Relaxed structures: TiTaRuCo

In TiTaRuCo, one Co atom in 8 was replaced by Mn, Fe or Pd. All runs used one cell of 32 atoms, in which the atoms and the lattice relaxed.

TiTaRuCo (Pmmm), spin-polarized, relaxed in r2SCAN:
{"group": "Pmmm", "cell": {"a": 3.072, "b": 4.353, "c": 4.377}, "sites": [["Co", "1f", 0.5, 0.5, 0], ["Ru", "1d", 0.5, 0, 0.5], ["Ta", "1a", 0, 0, 0], ["Ti", "1g", 0, 0.5, 0.5]]}

Mn substituting for Co in TiTaRuCo (Pmmm), 1 in 8, spin-polarized, relaxed in r2SCAN:
{"group": "Immm", "cell": {"a": 8.687, "b": 8.76, "c": 12.285}, "sites": [["Co", "2a", 0, 0, 0], ["Co", "2c", 0, 0, 0.5], ["Co", "2d", 0, 0.5, 0], ["Co", "4i", 0, 0, 0.2494], ["Co", "4j", 0, 0.5, 0.2484], ["Mn", "2b", 0, 0.5, 0.5], ["Ru", "8k", 0.25, 0.25, 0.25], ["Ru", "8n", 0.25, 0.2507, 0], ["Ta", "8m", 0.2479, 0.5, 0.3757], ["Ta", "8m", 0.2492, 0, 0.3747], ["Ti", "8l", 0, 0.2493, 0.125], ["Ti", "8l", 0, 0.2515, 0.3756]]}

Mn substituting for Co in TiTaRuCo (Pmmm), 1 in 8, spin-polarized, relaxed in PBEsol:
{"group": "Immm", "cell": {"a": 8.561, "b": 8.716, "c": 12.195}, "sites": [["Co", "2a", 0, 0, 0], ["Co", "2b", 0, 0.5, 0.5], ["Co", "2c", 0, 0, 0.5], ["Co", "4i", 0, 0, 0.2505], ["Co", "4j", 0, 0.5, 0.2516], ["Mn", "2d", 0, 0.5, 0], ["Ru", "8k", 0.25, 0.25, 0.25], ["Ru", "8n", 0.2497, 0.2511, 0.5], ["Ta", "8m", 0.2478, 0.5, 0.124], ["Ta", "8m", 0.2491, 0, 0.1253], ["Ti", "8l", 0, 0.2493, 0.3749], ["Ti", "8l", 0, 0.2516, 0.1245]]}

Fe substituting for Co in TiTaRuCo (Pmmm), 1 in 8, spin-polarized, relaxed in r2SCAN:
{"group": "Immm", "cell": {"a": 8.698, "b": 8.76, "c": 12.282}, "sites": [["Co", "2a", 0, 0, 0], ["Co", "2b", 0, 0.5, 0.5], ["Co", "2c", 0, 0, 0.5], ["Co", "4i", 0, 0, 0.2501], ["Co", "4j", 0, 0.5, 0.2515], ["Fe", "2d", 0, 0.5, 0], ["Ru", "8k", 0.25, 0.25, 0.25], ["Ru", "8n", 0.2498, 0.2504, 0.5], ["Ta", "8m", 0.249, 0.5, 0.1248], ["Ta", "8m", 0.2496, 0, 0.1252], ["Ti", "8l", 0, 0.2495, 0.375], ["Ti", "8l", 0, 0.2507, 0.1248]]}

Fe substituting for Co in TiTaRuCo (Pmmm), 1 in 8, spin-polarized, relaxed in PBEsol:
{"group": "Immm", "cell": {"a": 8.572, "b": 8.717, "c": 12.185}, "sites": [["Co", "2a", 0, 0, 0], ["Co", "2c", 0, 0, 0.5], ["Co", "2d", 0, 0.5, 0], ["Co", "4i", 0, 0, 0.2497], ["Co", "4j", 0, 0.5, 0.2483], ["Fe", "2b", 0, 0.5, 0.5], ["Ru", "8k", 0.25, 0.25, 0.25], ["Ru", "8n", 0.2499, 0.2496, 0.5], ["Ta", "8m", 0.2486, 0.5, 0.3754], ["Ta", "8m", 0.2494, 0, 0.3749], ["Ti", "8l", 0, 0.2494, 0.1249], ["Ti", "8l", 0, 0.251, 0.3752]]}

Pd substituting for Co in TiTaRuCo (Pmmm), 1 in 8, spin-polarized, relaxed in r2SCAN:
{"group": "Immm", "cell": {"a": 8.748, "b": 8.778, "c": 12.299}, "sites": [["Co", "2a", 0, 0, 0], ["Co", "2c", 0, 0, 0.5], ["Co", "2d", 0, 0.5, 0], ["Co", "4i", 0, 0, 0.2516], ["Co", "4j", 0, 0.5, 0.2515], ["Pd", "2b", 0, 0.5, 0.5], ["Ru", "8k", 0.25, 0.25, 0.25], ["Ru", "8n", 0.2494, 0.2512, 0.5], ["Ta", "8m", 0.2436, 0, 0.1279], ["Ta", "8m", 0.248, 0.5, 0.1241], ["Ti", "8l", 0, 0.2446, 0.3724], ["Ti", "8l", 0, 0.2516, 0.1241]]}

Pd substituting for Co in TiTaRuCo (Pmmm), 1 in 8, spin-polarized, relaxed in PBEsol:
{"group": "Immm", "cell": {"a": 8.626, "b": 8.731, "c": 12.214}, "sites": [["Co", "2a", 0, 0, 0], ["Co", "2c", 0, 0, 0.5], ["Co", "2d", 0, 0.5, 0], ["Co", "4i", 0, 0, 0.2521], ["Co", "4j", 0, 0.5, 0.2503], ["Pd", "2b", 0, 0.5, 0.5], ["Ru", "8k", 0.25, 0.25, 0.25], ["Ru", "8n", 0.2495, 0.2515, 0.5], ["Ta", "8m", 0.2437, 0, 0.1282], ["Ta", "8m", 0.2474, 0.5, 0.1235], ["Ti", "8l", 0, 0.2453, 0.3723], ["Ti", "8l", 0, 0.252, 0.1237]]}
